Relaxed structures: Al2PSb

In Al2PSb, one Al atom in 16 was replaced by Si or Zn. All runs used one cell of 32 atoms, in which the atoms and the lattice relaxed.

Si substituting for Al in Al2PSb (P-4m2), 1 in 16, relaxed in PBEsol (GPAW):
{"group": "Fmm2", "cell": {"a": 16.368, "b": 16.452, "c": 11.555}, "sites": [["Al", "4a", 0, 0, 0.7357], ["Al", "8b", 0.25, 0.25, 0.2356], ["Al", "8c", 0, 0.2494, 0.2352], ["Al", "8d", 0.2495, 0, 0.7318], ["Al", "16e", 0.1233, 0.1258, 0.514], ["Al", "16e", 0.1255, 0.124, 0.0157], ["P", "8c", 0, 0.121, 0.1291], ["P", "8c", 0, 0.1251, 0.6262], ["P", "16e", 0.249, 0.1251, 0.6239], ["Sb", "8d", 0.1238, 0, 0.3719], ["Sb", "8d", 0.1261, 0, 0.8752], ["Sb", "16e", 0.1244, 0.2491, 0.8759], ["Si", "4a", 0, 0, 0.2365]]}

Zn substituting for Al in Al2PSb (P-4m2), 1 in 16, relaxed in PBEsol (GPAW):
{"group": "Fmm2", "cell": {"a": 16.143, "b": 16.372, "c": 11.799}, "sites": [["Al", "4a", 0, 0, 0.7352], ["Al", "8b", 0.25, 0.25, 0.2349], ["Al", "8c", 0, 0.2491, 0.234], ["Al", "8d", 0.2473, 0, 0.2363], ["Al", "16e", 0.1237, 0.1261, 0.0143], ["Al", "16e", 0.1253, 0.1238, 0.5141], ["P", "8c", 0, 0.125, 0.6262], ["P", "8c", 0, 0.1256, 0.1253], ["P", "16e", 0.2494, 0.1249, 0.1258], ["Sb", "8d", 0.12, 0, 0.3754], ["Sb", "8d", 0.1259, 0, 0.8769], ["Sb", "16e", 0.125, 0.2492, 0.3758], ["Zn", "4a", 0, 0, 0.227]]}
